Relaxed structures: Co2NiSi6

One point defect at a time was put into Co2NiSi6: Si vacancy (4-fold site); Si-on-Co antisite; Co-on-Ni antisite. The perfect cell has 36 atoms. Its lattice was held, and the atoms relaxed.

A neutral Si vacancy (4-fold site) in Co2NiSi6 (Immm), 36-atom cell, relaxed in PBE:
{"group": "Fmm2", "cell": {"a": 7.589, "b": 22.79, "c": 10.767}, "sites": [["Co", "8c", 0, 0.0784, 0.5009], ["Co", "8c", 0, 0.0845, 0.0004], ["Co", "16e", 0.2484, 0.1669, 0.7469], ["Ni", "8c", 0, 0.2482, 0.497], ["Ni", "8d", 0.2406, 0, 0.259], ["Si", "4a", 0, 0, 0.1235], ["Si", "4a", 0, 0, 0.6347], ["Si", "4a", 0, 0, 0.8805], ["Si", "8b", 0.25, 0.25, 0.1242], ["Si", "8b", 0.25, 0.25, 0.3703], ["Si", "8c", 0, 0.1632, 0.6221], ["Si", "8c", 0, 0.1632, 0.3724], ["Si", "8c", 0, 0.1658, 0.8725], ["Si", "8c", 0, 0.167, 0.124], ["Si", "16e", 0.2476, 0.0828, 0.1261], ["Si", "16e", 0.2498, 0.0853, 0.8768]]}

A neutral Si-on-Co antisite in Co2NiSi6 (Immm), 36-atom cell, relaxed in PBE:
{"group": "Fmm2", "cell": {"a": 7.589, "b": 10.767, "c": 22.79}, "sites": [["Co", "4a", 0, 0, 0.0818], ["Co", "4a", 0, 0, 0.4172], ["Co", "4a", 0, 0, 0.5845], ["Co", "8b", 0.25, 0.25, 0.1669], ["Co", "8b", 0.25, 0.25, 0.3333], ["Ni", "4a", 0, 0, 0.2489], ["Ni", "4a", 0, 0, 0.7509], ["Ni", "8b", 0.25, 0.25, 0.4998], ["Si", "4a", 0, 0, 0.9164], ["Si", "8c", 0, 0.1214, 0.5024], ["Si", "8c", 0, 0.1235, 0.3321], ["Si", "8c", 0, 0.1263, 0.1652], ["Si", "8c", 0, 0.1266, 0.6664], ["Si", "8c", 0, 0.1305, 0.0046], ["Si", "8c", 0, 0.1333, 0.8291], ["Si", "16e", 0.2357, 0.1292, 0.4158], ["Si", "16e", 0.2479, 0.1239, 0.5857], ["Si", "16e", 0.2482, 0.1267, 0.2487]]}

A neutral Co-on-Ni antisite in Co2NiSi6 (Immm), 36-atom cell, relaxed in PBE:
{"group": "Fmmm", "cell": {"a": 7.589, "b": 10.767, "c": 22.79}, "sites": [["Co", "4a", 0, 0, 0], ["Co", "8i", 0, 0, 0.1674], ["Co", "8i", 0, 0, 0.3334], ["Co", "16j", 0.25, 0.25, 0.0834], ["Ni", "4b", 0, 0, 0.5], ["Ni", "8f", 0.25, 0.25, 0.25], ["Si", "16m", 0, 0.1234, 0.2503], ["Si", "16m", 0, 0.1243, 0.0834], ["Si", "16m", 0, 0.1265, 0.4161], ["Si", "16o", 0.2471, 0.1261, 0], ["Si", "32p", 0.2497, 0.1238, 0.1655]]}
